MnFeIn (Pnma)

This crystal was modelled from MnFeGa (Pnma) by replacing Ga by In.

We optimised the atoms and lattice with plane-wave PBEsol, keeping the symmetry. For comparison we relaxed it with the hybrid HSE06 and the machine-learned potential SevenNet-l3i5.

Computing times, on virtual CPUs of a shared AMD EPYC server
Method | k-points | One run
PBEsol | 6×8×4 | 2.5 min on 1 CPU
r2SCAN | 6×8×4 | 1.7 min on 2 CPUs
HSE06 | 6×8×4 | 1.8 min on 16 CPUs
SevenNet-l3i5 | n/a | under 1 s on 1 CPU
PBEsol+DMFT (w2dynamics) | 8×6×4 | not given
One run is the wall time to compute the 12-atom cell from scratch, at fixed geometry with those k-points, plus any analysis of its bands, orbitals and charges, which differs between methods. DMFT's k-points and times are for primitive cells, which can have fewer atoms, and one run covers its bands and all the iterations of its loop.

The formation energy's elemental references include antiferromagnetic fcc Mn. HSE06 tends to make a metal's bands too wide and its moments too large, so a GGA is often nearer to measurement. Bulk MnFeIn was computed with parallel spins. At its relaxed geometry under PBEsol, the lower of two antiparallel starts ends about 45 meV per magnetic atom higher, and no other order was tried.

The crystal is orthorhombic (Pnma). Its primitive cell in POSCAR format:
MnFeIn
1.0
5.2866 0 0
0 4.191 0
0 0 7.9965
Mn Fe In
4 4 4
Direct
0.6544 0.25 0.7094
0.3456 0.75 0.2906
0.8456 0.75 0.2094
0.1544 0.25 0.7906
0.6177 0.25 0.0317
0.3823 0.75 0.9683
0.8823 0.75 0.5317
0.1177 0.25 0.4683
0.6372 0.25 0.3743
0.3628 0.75 0.6257
0.8628 0.75 0.8743
0.1372 0.25 0.1257

Property | Method and value
Formation energy (eV/atom) | PBEsol gives 0.262, SevenNet-l3i5 gives 0.194
Spin moment per atom (μB) | PBEsol gives 1.82, HSE06 gives 2.43
Volume per atom (Å³) | PBEsol gives 14.76, SevenNet-l3i5 gives 15.66
Bulk modulus (GPa) | SevenNet-l3i5 gives 82

It has no band gap in PBEsol, and the states at the Fermi level are mainly Mn d and Fe d. It has none in HSE06 either. Dynamical mean-field theory (PBEsol+DMFT in w2dynamics; U = 6.6 eV and J = 0.82 eV on Fe d; U = 6 eV and J = 0.76 eV on Mn d) describes the paramagnet at 600 K. Such results depend on U and J. The paramagnet is a bad metal, in which d electrons of Mn scatter too strongly to form quasiparticles, so it has no mass enhancement. It has unscreened d moments of up to 3.2 μB.

At 0 K, PBEsol finds almost no stiffness against one strain, though r2SCAN in a DFT program finds no imaginary vibration at the zone centre. In PBEsol it is unstable against its elements.